Relaxed structures: Ca2Mg3Zn

Films of Ca2Mg3Zn with (10-10) faces were cut to different thicknesses. Each has the bulk's composition, and bare surfaces. Indices refer to the conventional cell of the ordered crystal (P63/mmc). The in-plane lattice was held at the bulk's, and all atoms relaxed.

The (10-10) surface of Ca2Mg3Zn (P63/mmc), 5.3 Å film, relaxed in r2SCAN:
12
Lattice="6.1497 0 0 0 9.4112 0 0 0 16.5277" pbc="T T F"
Mg 3.075 2.353 6.362
Ca 0 0.474 6.488
Ca 0 4.232 6.488
Mg 1.556 7.058 7.573
Mg 4.594 7.058 7.573
Zn 3.075 0 8.264
Zn 3.075 4.706 8.264
Mg 1.556 2.353 8.954
Mg 4.594 2.353 8.954
Ca 0 5.179 10.04
Ca 0 8.937 10.04
Mg 3.075 7.058 10.166

The (10-10) surface of Ca2Mg3Zn (P63/mmc), 5.3 Å film, relaxed in PBEsol:
12
Lattice="6.1103 0 0 0 9.3017 0 0 0 16.5277" pbc="T T F"
Mg 3.055 2.325 6.349
Ca 0 0.48 6.514
Ca 0 4.171 6.514
Mg 1.541 6.976 7.556
Mg 4.569 6.976 7.556
Zn 3.055 0 8.264
Zn 3.055 4.651 8.264
Mg 1.541 2.325 8.971
Mg 4.569 2.325 8.971
Ca 0 5.131 10.013
Ca 0 8.822 10.013
Mg 3.055 6.976 10.179

The (10-10) surface of Ca2Mg3Zn (P63/mmc), 10.6 Å film, relaxed in r2SCAN:
24
Lattice="6.1497 0 0 0 9.4112 0 0 0 21.8192" pbc="T T F"
Mg 3.075 2.353 6.443
Ca 0 0.512 6.511
Ca 0 4.194 6.511
Mg 1.583 7.058 7.45
Mg 4.567 7.058 7.45
Zn 3.075 4.717 8.315
Zn 3.075 9.4 8.315
Mg 1.558 2.353 9.069
Mg 4.592 2.353 9.069
Ca 0 5.259 10.055
Mg 3.075 7.058 10.06
Ca 0 8.857 10.055
Ca 3.075 0.554 11.764
Mg 0 2.353 11.759
Ca 3.075 4.152 11.764
Mg 1.517 7.058 12.75
Mg 4.633 7.058 12.75
Zn 0 0.011 13.504
Zn 0 4.694 13.504
Mg 1.492 2.353 14.369
Mg 4.658 2.353 14.369
Ca 3.075 5.217 15.308
Ca 3.075 8.9 15.308
Mg 0 7.058 15.376

The (10-10) surface of Ca2Mg3Zn (P63/mmc), 10.6 Å film, relaxed in PBEsol:
24
Lattice="6.1103 0 0 0 9.3017 0 0 0 21.8192" pbc="T T F"
Mg 3.055 2.325 6.459
Ca 0 0.512 6.561
Ca 0 4.139 6.561
Mg 1.565 6.976 7.453
Mg 4.545 6.976 7.453
Zn 3.055 4.659 8.334
Zn 3.055 9.294 8.334
Mg 1.542 2.325 9.088
Mg 4.568 2.325 9.088
Ca 0 5.201 10.064
Mg 3.055 6.976 10.062
Ca 0 8.751 10.064
Ca 3.055 0.551 11.755
Mg 0 2.325 11.757
Ca 3.055 4.1 11.755
Mg 1.513 6.976 12.731
Mg 4.597 6.976 12.731
Zn 0 0.008 13.485
Zn 0 4.643 13.485
Mg 1.49 2.325 14.366
Mg 4.62 2.325 14.366
Ca 3.055 5.163 15.259
Ca 3.055 8.79 15.259
Mg 0 6.976 15.36

The (10-10) surface of Ca2Mg3Zn (P63/mmc), 15.9 Å film, relaxed in r2SCAN:
36
Lattice="6.1497 0 0 0 9.4112 0 0 0 27.1107" pbc="T T F"
Mg 3.075 2.353 6.434
Ca 0 0.516 6.491
Ca 0 4.189 6.491
Mg 1.573 7.058 7.449
Mg 4.576 7.058 7.449
Zn 3.075 4.717 8.337
Zn 3.075 9.4 8.337
Mg 1.557 2.353 9.068
Mg 4.593 2.353 9.068
Ca 0 5.247 10.028
Mg 3.075 7.058 10.045
Ca 0 8.87 10.028
Ca 3.075 0.56 11.771
Mg 0 2.353 11.801
Ca 3.075 4.146 11.771
Mg 1.504 7.058 12.7
Mg 4.646 7.058 12.7
Zn 0 0 13.555
Zn 0 4.706 13.555
Mg 1.504 2.353 14.41
Mg 4.646 2.353 14.41
Ca 3.075 5.265 15.34
Mg 0 7.058 15.31
Ca 3.075 8.852 15.34
Ca 0 0.541 17.083
Mg 3.075 2.353 17.065
Ca 0 4.165 17.083
Mg 1.557 7.058 18.042
Mg 4.593 7.058 18.042
Zn 3.075 0.011 18.774
Zn 3.075 4.694 18.774
Mg 1.573 2.353 19.662
Mg 4.576 2.353 19.662
Ca 0 5.222 20.619
Ca 0 8.895 20.619
Mg 3.075 7.058 20.677

The (10-10) surface of Ca2Mg3Zn (P63/mmc), 15.9 Å film, relaxed in PBEsol:
36
Lattice="6.1103 0 0 0 9.3017 0 0 0 27.1107" pbc="T T F"
Mg 3.055 2.325 6.46
Ca 0 0.518 6.551
Ca 0 4.132 6.551
Mg 1.557 6.976 7.469
Mg 4.553 6.976 7.469
Zn 3.055 4.658 8.367
Zn 3.055 9.295 8.367
Mg 1.541 2.325 9.101
Mg 4.57 2.325 9.101
Ca 0 5.188 10.047
Ca 0 8.764 10.047
Mg 3.055 6.976 10.066
Ca 3.055 0.554 11.779
Mg 0 2.325 11.806
Ca 3.055 4.097 11.779
Mg 1.501 6.976 12.705
Mg 4.609 6.976 12.705
Zn 0 0 13.555
Zn 0 4.651 13.555
Mg 1.501 2.325 14.406
Mg 4.609 2.325 14.406
Ca 3.055 5.205 15.332
Mg 0 6.976 15.305
Ca 3.055 8.748 15.332
Mg 3.055 2.325 17.044
Ca 0 0.537 17.063
Ca 0 4.113 17.063
Mg 1.541 6.976 18.01
Mg 4.57 6.976 18.01
Zn 3.055 0.007 18.743
Zn 3.055 4.644 18.743
Mg 1.557 2.325 19.642
Mg 4.553 2.325 19.642
Ca 0 5.169 20.559
Ca 0 8.783 20.559
Mg 3.055 6.976 20.651
